Relaxed structures: SnPtS4

One point defect at a time was put into SnPtS4: Sn-on-Pt antisite; Ar interstitial. The perfect cell has 24 atoms. Its lattice was held, and the atoms relaxed.

A neutral Sn-on-Pt antisite in SnPtS4 (P3m1), 24-atom cell, relaxed in rev-vdW-DF2 (VASP):
{"group": "P3m1", "cell": {"a": 7.241, "c": 11.143}, "sites": [["Pt", "3d", 0.0002, 0.5001, 0.1265], ["S", "1a", 0, 0, 0.7586], ["S", "1b", "1/3", "2/3", 0.2352], ["S", "1c", "2/3", "1/3", 0.0174], ["S", "1c", "2/3", "1/3", 0.4898], ["S", "3d", 0.1668, 0.3337, 0.4888], ["S", "3d", 0.1782, 0.3564, 0.0091], ["S", "3d", 0.3539, 0.1769, 0.2426], ["S", "3d", 0.5001, 0.0003, 0.7588], ["Sn", "1a", 0, 0, 0.125], ["Sn", "1b", "1/3", "2/3", 0.6247], ["Sn", "3d", 0.3342, 0.1671, 0.624]]}

A neutral Ar interstitial in SnPtS4 (P3m1), 24-atom cell, relaxed in rev-vdW-DF2 (VASP):
{"group": "P3m1", "cell": {"a": 7.241, "c": 11.143}, "sites": [["Ar", "1a", 0, 0, 0.8987], ["Pt", "1c", "2/3", "1/3", 0.1616], ["Pt", "3d", 0.1676, 0.3352, 0.149], ["S", "1a", 0, 0, 0.2526], ["S", "1b", "1/3", "2/3", 0.0386], ["S", "1b", "1/3", "2/3", 0.4631], ["S", "1c", "2/3", "1/3", 0.7337], ["S", "3d", 0.0064, 0.5032, 0.2578], ["S", "3d", 0.1729, 0.3458, 0.7299], ["S", "3d", 0.3303, 0.1651, 0.4651], ["S", "3d", 0.3511, 0.1756, 0.0475], ["Sn", "1a", 0, 0, 0.6025], ["Sn", "3d", 0.5002, 0.0004, 0.5966]]}
